Sr3MnN3 (Cmcm)

The starting structure is a guess, made by putting other elements into another crystal's structure, and relaxing or resizing it with learned potentials.

We optimised the atoms and lattice with plane-wave r2SCAN in VASP, keeping the symmetry. We then ran the hybrid HSE06 (VASP) on the result.

Computing times, on virtual CPUs of a shared Intel Xeon server
Method | k-points | One run
r2SCAN (VASP) | 5×5×6 | not given
HSE06 (VASP) | 3×3×4 | not given
PBEsol+DMFT (w2dynamics) | 6×6×6 | 15 min on 8 CPUs
One run is the wall time to compute the 14-atom cell from scratch, at fixed geometry with those k-points, plus any analysis of its bands, orbitals and charges, which differs between methods. DMFT's k-points and times are for primitive cells, which can have fewer atoms, and one run covers its bands and all the iterations of its loop.

The formation energy's elemental references include antiferromagnetic fcc Mn. Bulk Sr3MnN3 was computed with one antiparallel order, which can lower its symmetry. At its relaxed geometry under PBEsol, the parallel order ends about 50 meV per magnetic atom higher, and no other order was tried. That test may not hold for r2SCAN, which finds much larger moments.

The crystal is orthorhombic (Cmcm). Its primitive cell in fractional coordinates:
a, b, c = 6.895, 6.895, 5.407 Å; α, β, γ = 90°, 90°, 101.62°
N 0.1287 0.8713 0.75
N 0.8713 0.1287 0.25
N 0.5537 0.8142 0.75
N 0.4462 0.1858 0.25
N 0.8142 0.5538 0.25
N 0.1858 0.4463 0.75
Mn 0.2973 0.7027 0.75
Mn 0.7027 0.2973 0.25
Sr 0.8908 0.1092 0.75
Sr 0.1092 0.8908 0.25
Sr 0.8236 0.5895 0.75
Sr 0.1764 0.4105 0.25
Sr 0.5895 0.8236 0.25
Sr 0.4105 0.1764 0.75

Property | r2SCAN | HSE06
Band gap (eV) | 0.33 | 1.38
Formation energy (eV/atom) | −0.896 | n/a
Volume per atom (Å³) | 17.98 | n/a
Harmonic-mean electron mass (m_e) | 0.904 | n/a

In r2SCAN the valence edge is mainly Mn d and N p; the conduction edge is mainly Mn d and Sr d. N12 in the program VASP disagrees on the formation energy, giving −0.506 eV/atom. Dynamical mean-field theory (PBEsol+DMFT in w2dynamics; U = 6.8 eV and J = 0.76 eV on Mn d; a static U of 6 eV on N p) describes the paramagnet at 600 K. Such results depend on U and J, and some true Mott insulators stay metals. The paramagnet is a bad metal, in which d electrons of Mn scatter too strongly to form quasiparticles, so it has no mass enhancement. It has unscreened d moments of up to 2.1 μB.

A sample of this composition has been made, with a cell that fits P63/m (Tennstedt et al., 1993).

At 0 K, the machine-learned potential MACE-MPA-0 finds no imaginary vibration in a supercell of 28 atoms.